Relaxed structures: RuCo3CuAl3

One point defect at a time was put into RuCo3CuAl3: Ru-on-Al antisite (next to 8 Al, 4 Co, 1 Cu and 1 Ru); Al vacancy (next to 9 Al, 1 Co and 4 Ru); Al vacancy (next to 5 Al, 5 Co and 4 Ru). The perfect cell has 32 atoms. Its lattice was held, and the atoms relaxed.

A neutral Ru-on-Al antisite (next to 8 Al, 4 Co, 1 Cu and 1 Ru) in RuCo3CuAl3 (P4mm), 32-atom cell, spin-polarized, relaxed in r2SCAN:
{"group": "I4mm", "cell": {"a": 6.002, "c": 21.886}, "sites": [["Al", "2a", 0, 0, 0.6149], ["Al", "4b", 0, 0.5, 0.1138], ["Al", "8c", 0.2399, 0.2399, 0.1902], ["Al", "8c", 0.2439, 0.2439, 0.8173], ["Co", "2a", 0, 0, 0.3839], ["Co", "2a", 0, 0, 0.8841], ["Co", "4b", 0, 0.5, 0.3847], ["Co", "8c", 0.249, 0.249, 0.4375], ["Co", "8c", 0.2495, 0.2495, 0.5575], ["Cu", "2a", 0, 0, 0.4981], ["Cu", "2a", 0, 0, 0.9978], ["Cu", "4b", 0, 0.5, 0.4978], ["Ru", "2a", 0, 0, 0.1165], ["Ru", "2a", 0, 0, 0.2562], ["Ru", "2a", 0, 0, 0.7441], ["Ru", "4b", 0, 0.5, 0.2508]]}

A neutral Ru-on-Al antisite (next to 8 Al, 4 Co, 1 Cu and 1 Ru) in RuCo3CuAl3 (P4mm), 32-atom cell, spin-polarized, relaxed in PBEsol:
{"group": "I4mm", "cell": {"a": 5.969, "c": 21.715}, "sites": [["Al", "2a", 0, 0, 0.6149], ["Al", "4b", 0, 0.5, 0.1122], ["Al", "8c", 0.2393, 0.2393, 0.1895], ["Al", "8c", 0.2441, 0.2441, 0.8184], ["Co", "2a", 0, 0, 0.3838], ["Co", "2a", 0, 0, 0.8845], ["Co", "4b", 0, 0.5, 0.3842], ["Co", "8c", 0.2454, 0.2454, 0.5575], ["Co", "8c", 0.2489, 0.2489, 0.4385], ["Cu", "2a", 0, 0, 0.4966], ["Cu", "2a", 0, 0, 0.9985], ["Cu", "4b", 0, 0.5, 0.4966], ["Ru", "2a", 0, 0, 0.1162], ["Ru", "2a", 0, 0, 0.2571], ["Ru", "2a", 0, 0, 0.7443], ["Ru", "4b", 0, 0.5, 0.2513]]}

A neutral Al vacancy (next to 9 Al, 1 Co and 4 Ru) in RuCo3CuAl3 (P4mm), 32-atom cell, spin-polarized, relaxed in r2SCAN:
{"group": "I4mm", "cell": {"a": 6.002, "c": 21.886}, "sites": [["Al", "2a", 0, 0, 0.0617], ["Al", "2a", 0, 0, 0.5656], ["Al", "2a", 0, 0, 0.9378], ["Al", "4b", 0, 0.5, 0.0665], ["Al", "4b", 0, 0.5, 0.4403], ["Al", "8c", 0.2332, 0.2332, 0.367], ["Co", "2a", 0, 0, 0.1892], ["Co", "2a", 0, 0, 0.2981], ["Co", "2a", 0, 0, 0.6829], ["Co", "2a", 0, 0, 0.8185], ["Co", "4b", 0, 0.5, 0.1888], ["Co", "4b", 0, 0.5, 0.311], ["Co", "8c", 0.2448, 0.2448, 0.1337], ["Cu", "8c", 0.236, 0.236, 0.7492], ["Ru", "8c", 0.2442, 0.2442, 0.4984]]}

A neutral Al vacancy (next to 9 Al, 1 Co and 4 Ru) in RuCo3CuAl3 (P4mm), 32-atom cell, spin-polarized, relaxed in PBEsol:
{"group": "I4mm", "cell": {"a": 5.969, "c": 21.715}, "sites": [["Al", "2a", 0, 0, 0.064], ["Al", "2a", 0, 0, 0.5658], ["Al", "2a", 0, 0, 0.937], ["Al", "4b", 0, 0.5, 0.0673], ["Al", "4b", 0, 0.5, 0.4398], ["Al", "8c", 0.233, 0.233, 0.3666], ["Co", "2a", 0, 0, 0.1876], ["Co", "2a", 0, 0, 0.3004], ["Co", "2a", 0, 0, 0.685], ["Co", "2a", 0, 0, 0.817], ["Co", "4b", 0, 0.5, 0.1882], ["Co", "4b", 0, 0.5, 0.3122], ["Co", "8c", 0.2478, 0.2478, 0.1337], ["Cu", "8c", 0.2413, 0.2413, 0.7481], ["Ru", "8c", 0.2463, 0.2463, 0.4988]]}

A neutral Al vacancy (next to 5 Al, 5 Co and 4 Ru) in RuCo3CuAl3 (P4mm), 32-atom cell, spin-polarized, relaxed in r2SCAN:
{"group": "I4mm", "cell": {"a": 6.002, "c": 21.886}, "sites": [["Al", "2a", 0, 0, 0.0669], ["Al", "2a", 0, 0, 0.4418], ["Al", "2a", 0, 0, 0.9429], ["Al", "4b", 0, 0.5, 0.0669], ["Al", "4b", 0, 0.5, 0.441], ["Al", "8c", 0.2495, 0.2495, 0.8637], ["Co", "2a", 0, 0, 0.1852], ["Co", "2a", 0, 0, 0.3097], ["Co", "2a", 0, 0, 0.6877], ["Co", "2a", 0, 0, 0.8089], ["Co", "4b", 0, 0.5, 0.1858], ["Co", "4b", 0, 0.5, 0.3094], ["Co", "8c", 0.2445, 0.2445, 0.6329], ["Cu", "8c", 0.2483, 0.2483, 0.2475], ["Ru", "8c", 0.2479, 0.2479, 0.5016]]}

A neutral Al vacancy (next to 5 Al, 5 Co and 4 Ru) in RuCo3CuAl3 (P4mm), 32-atom cell, spin-polarized, relaxed in PBEsol (doubtful):
{"group": "I4mm", "cell": {"a": 5.969, "c": 21.715}, "sites": [["Al", "2a", 0, 0, 0.0686], ["Al", "2a", 0, 0, 0.4418], ["Al", "2a", 0, 0, 0.9431], ["Al", "4b", 0, 0.5, 0.0681], ["Al", "4b", 0, 0.5, 0.4409], ["Al", "8c", 0.2496, 0.2496, 0.8627], ["Co", "2a", 0, 0, 0.1848], ["Co", "2a", 0, 0, 0.3101], ["Co", "2a", 0, 0, 0.6871], ["Co", "2a", 0, 0, 0.8097], ["Co", "4b", 0, 0.5, 0.1859], ["Co", "4b", 0, 0.5, 0.3102], ["Co", "8c", 0.242, 0.242, 0.6327], ["Cu", "8c", 0.2483, 0.2483, 0.2464], ["Ru", "8c", 0.2473, 0.2473, 0.5023]]}
